Relaxed structures: CdZn2S3

Biaxial strain was applied to CdZn2S3 in the (11-20) plane. Positive strain is tensile. Indices refer to the conventional cell of the ordered crystal (P3m1). The atoms and the rest of the lattice relaxed, so that the only stress is the imposed one.

CdZn2S3 (P3m1), relaxed in PBEsol (VASP):
{"group": "P3m1", "cell": {"a": 3.885, "c": 9.634}, "sites": [["Cd", "1b", "1/3", "2/3", 0.3278], ["S", "1a", 0, 0, 0.7509], ["S", "1b", "1/3", "2/3", 0.0674], ["S", "1c", "2/3", "1/3", 0.4363], ["Zn", "1a", 0, 0, 0.9917], ["Zn", "1c", "2/3", "1/3", 0.6759]]}

CdZn2S3 (P3m1), +0.8% biaxial strain in the (11-20) plane, relaxed in PBEsol (VASP):
{"group": "Cm", "cell": {"a": 6.783, "b": 3.859, "c": 9.711, "beta": 90.0}, "sites": [["Cd", "2a", 0.1645, 0.5, 0.6725], ["S", "2a", 0.0008, 0, 0.2487], ["S", "2a", 0.1683, 0.5, 0.932], ["S", "2a", 0.3337, 0, 0.5634], ["Zn", "2a", 0.0002, 0, 0.0088], ["Zn", "2a", 0.3326, 0, 0.3247]]}

CdZn2S3 (P3m1), +0.8% biaxial strain in the (11-20) plane, relaxed in LDA (SIESTA):
{"group": "Cm", "cell": {"a": 6.697, "b": 3.805, "c": 9.57, "beta": 90.0}, "sites": [["Cd", "2a", 0.1642, 0.5, 0.6728], ["S", "2a", 0.001, 0, 0.2488], ["S", "2a", 0.1687, 0.5, 0.9323], ["S", "2a", 0.3336, 0, 0.5636], ["Zn", "2a", 0.0001, 0, 0.0083], ["Zn", "2a", 0.3324, 0, 0.3241]]}

CdZn2S3 (P3m1), +1.6% biaxial strain in the (11-20) plane, relaxed in PBEsol (VASP):
{"group": "Cm", "cell": {"a": 6.837, "b": 3.834, "c": 9.788, "beta": 90.0}, "sites": [["Cd", "2a", 0.1628, 0.5, 0.6727], ["S", "2a", 0.0014, 0, 0.2483], ["S", "2a", 0.1696, 0.5, 0.9314], ["S", "2a", 0.3342, 0, 0.5631], ["Zn", "2a", 0.0002, 0, 0.0094], ["Zn", "2a", 0.3318, 0, 0.3252]]}

CdZn2S3 (P3m1), +1.6% biaxial strain in the (11-20) plane, relaxed in LDA (SIESTA):
{"group": "Cm", "cell": {"a": 6.75, "b": 3.776, "c": 9.646, "beta": 90.0}, "sites": [["Cd", "2a", 0.1621, 0.5, 0.6732], ["S", "2a", 0.0019, 0, 0.2483], ["S", "2a", 0.1703, 0.5, 0.9317], ["S", "2a", 0.3341, 0, 0.5633], ["Zn", "2a", 0, 0, 0.0088], ["Zn", "2a", 0.3315, 0, 0.3247]]}

CdZn2S3 (P3m1), +2.4% biaxial strain in the (11-20) plane, relaxed in PBEsol (VASP):
{"group": "Cm", "cell": {"a": 6.891, "b": 3.81, "c": 9.865, "beta": 90.0}, "sites": [["Cd", "2a", 0.1613, 0.5, 0.6728], ["S", "2a", 0.002, 0, 0.2479], ["S", "2a", 0.1706, 0.5, 0.931], ["S", "2a", 0.3348, 0, 0.5629], ["Zn", "2a", 0.0002, 0, 0.0098], ["Zn", "2a", 0.3312, 0, 0.3257]]}

CdZn2S3 (P3m1), +2.4% biaxial strain in the (11-20) plane, relaxed in LDA (SIESTA):
{"group": "Cm", "cell": {"a": 6.803, "b": 3.747, "c": 9.722, "beta": 90.0}, "sites": [["Cd", "2a", 0.1603, 0.5, 0.6735], ["S", "2a", 0.0027, 0, 0.2478], ["S", "2a", 0.1718, 0.5, 0.9311], ["S", "2a", 0.3347, 0, 0.5629], ["Zn", "2a", 0.3306, 0, 0.3254], ["Zn", "2a", 0.4999, 0.5, 0.0093]]}

CdZn2S3 (P3m1), +2.4% biaxial strain in the (11-20) plane, other dimensions held, relaxed in PBEsol (VASP):
{"group": "Cm", "cell": {"a": 6.891, "b": 3.885, "c": 9.865, "beta": 90.0}, "sites": [["Cd", "2a", 0.1636, 0.5, 0.6717], ["S", "2a", 0.0012, 0, 0.2485], ["S", "2a", 0.1685, 0.5, 0.9313], ["S", "2a", 0.334, 0, 0.5637], ["Zn", "2a", 0.0001, 0, 0.0093], ["Zn", "2a", 0.3326, 0, 0.3255]]}

CdZn2S3 (P3m1), +2.4% biaxial strain in the (11-20) plane, other dimensions held, relaxed in LDA (SIESTA):
{"group": "Cm", "cell": {"a": 6.803, "b": 3.836, "c": 9.722, "beta": 90.0}, "sites": [["Cd", "2a", 0.1634, 0.5, 0.6721], ["S", "2a", 0.0014, 0, 0.2485], ["S", "2a", 0.1691, 0.5, 0.9317], ["S", "2a", 0.3339, 0, 0.564], ["Zn", "2a", 0, 0, 0.0087], ["Zn", "2a", 0.3323, 0, 0.325]]}
